Relaxed structures: NaLuS2

Films of NaLuS2 with (11-20) faces were cut to different thicknesses. Each has the bulk's composition, and bare surfaces. Indices refer to the conventional cell of the ordered crystal (R-3m). On the cubic axes of the simpler crystal in which Na and Lu aren't told apart, (11-20) is of the type {110}. The in-plane lattice was held at the bulk's, and all atoms relaxed.

The (11-20) surface of NaLuS2 (R-3m), 3.8 Å film, relaxed in LDA (GPAW):
8
Lattice="6.8289 0.0039 0 -2.1255 6.2413 0 0 0 14.9049" pbc="T T F"
S 0.973 1.75 6.379
S 3.73 4.495 6.379
Na 3.414 0.002 6.62
Lu -1.063 3.121 7.068
Lu 0 0 7.837
Na 2.352 3.123 8.285
S 4.793 1.374 8.526
S -0.09 4.871 8.526

The (11-20) surface of NaLuS2 (R-3m), 5.7 Å film, relaxed in LDA (GPAW):
12
Lattice="6.8289 0.0039 0 -2.1255 6.2413 0 0 0 16.8098" pbc="T T F"
Na 3.414 0.002 6.468
S 0.908 1.588 6.463
S 3.795 4.658 6.463
Lu -1.063 3.121 6.716
Lu 0 0 8.405
S 4.667 1.562 8.405
Na 2.352 3.123 8.405
S 0.036 4.683 8.405
Lu -1.063 3.121 10.094
Na 3.414 0.002 10.342
S 0.908 1.588 10.347
S 3.795 4.658 10.347

The (11-20) surface of NaLuS2 (R-3m), 7.6 Å film, relaxed in LDA (GPAW):
16
Lattice="6.8289 0.0039 0 -2.1255 6.2413 0 0 0 18.7148" pbc="T T F"
S 0.917 1.617 6.416
S 3.787 4.628 6.416
Na 3.414 0.002 6.588
Lu -1.063 3.121 6.855
Lu 0 0 8.175
Na 2.352 3.123 8.223
S 4.706 1.569 8.486
S -0.003 4.676 8.486
S 1.06 1.555 10.228
S 3.643 4.69 10.228
Na 3.414 0.002 10.492
Lu -1.063 3.121 10.539
Lu 0 0 11.859
Na 2.352 3.123 12.127
S 4.849 1.507 12.299
S -0.146 4.738 12.299
